Relaxed structures: LiCl

Biaxial strain was applied to LiCl in the (0001) plane. Positive strain is tensile. The atoms and the rest of the lattice relaxed, so that the only stress is the imposed one.

LiCl (P63mc), -0.8% biaxial strain in the (0001) plane, relaxed in PBEsol (VASP):
{"group": "P6_3mc", "cell": {"a": 3.851, "c": 6.223}, "sites": [["Cl", "2b", "1/3", "2/3", 0.9981], ["Li", "2b", "1/3", "2/3", 0.3769]]}

LiCl (P63mc), -1.6% biaxial strain in the (0001) plane, relaxed in PBEsol (VASP):
{"group": "P6_3mc", "cell": {"a": 3.82, "c": 6.273}, "sites": [["Cl", "2b", "1/3", "2/3", 0.9998], ["Li", "2b", "1/3", "2/3", 0.3752]]}

LiCl (P63mc), -2.4% biaxial strain in the (0001) plane, relaxed in PBEsol (VASP):
{"group": "P6_3mc", "cell": {"a": 3.789, "c": 6.323}, "sites": [["Cl", "2b", "1/3", "2/3", 0.0015], ["Li", "2b", "1/3", "2/3", 0.3735]]}

LiCl (P63mc), -2.4% biaxial strain in the (0001) plane, other dimensions held, relaxed in PBEsol (VASP):
{"group": "P6_3mc", "cell": {"a": 3.789, "c": 6.167}, "sites": [["Cl", "2b", "1/3", "2/3", 0.9989], ["Li", "2b", "1/3", "2/3", 0.3761]]}
